Monoclinic Au3Ag4In2 from first principles

The starting structure is a calculated one from the Alexandria database (agm005643001).

Structure relaxed by PBEsol in a DFT program. Relaxed separately: the hybrid HSE06, the machine-learned potential SevenNet-l3i5 and r2SCAN.

Computing times, on virtual CPUs of a shared AMD EPYC server
Method | k-points | One run
PBEsol | 9×9×4 | 76 s on 1 CPU
r2SCAN | 9×9×4 | 55 s on 1 CPU
HSE06 | 9×9×4 | 63 s on 12 CPUs
SevenNet-l3i5 | n/a | under 1 s on 1 CPU
One run is the wall time to compute the 9-atom cell from scratch, at fixed geometry with those k-points, plus any analysis of its bands, orbitals and charges, which differs between methods.

HSE06 tends to make a metal's bands too wide and its moments too large, so a GGA is often nearer to measurement. The density of states is a broadened average over interpolated bands, and can be 20% or more from the value at the Fermi level itself.

Formation energy (eV/atom): PBEsol gives −0.124, HSE06 gives −0.134, SevenNet-l3i5 gives −0.118, r2SCAN gives −0.126
Volume per atom (Å³): PBEsol gives 17.68, HSE06 gives 18.44, SevenNet-l3i5 gives 18.96, r2SCAN gives 18.25
Bulk modulus (GPa): PBEsol gives 121, SevenNet-l3i5 gives 94, r2SCAN gives 107
Density of states at E_F (states/eV per atom): PBEsol gives 0.30, HSE06 gives 0.26, r2SCAN gives 0.29
Shear modulus (GPa): PBEsol gives 27, SevenNet-l3i5 gives 8, r2SCAN gives 23
Debye temperature from elasticity (K): PBEsol gives 185, SevenNet-l3i5 gives 102, r2SCAN gives 172
Highest phonon at Γ (cm⁻¹): PBEsol gives 146, SevenNet-l3i5 gives 126, r2SCAN gives 137

It has no band gap in PBEsol. It has none in HSE06 either.

At 0 K, PBEsol finds no imaginary vibration at the zone centre.

The crystal is monoclinic (C2/m). Its primitive cell in extended XYZ format, in Å:
9
Lattice="4.7328 -2.0469 0.0838 4.7328 2.0469 0.0838 -3.3125 0 8.1523" pbc="T T T"
Ag -2.173 0 5.434
Ag 8.326 0 2.885
Ag 2.79 0 0.946
Ag 3.363 0 7.374
In 0.589 0 6.364
In 5.564 0 1.956
Au 0 0 0
Au 1.702 0 3.684
Au 4.451 0 4.635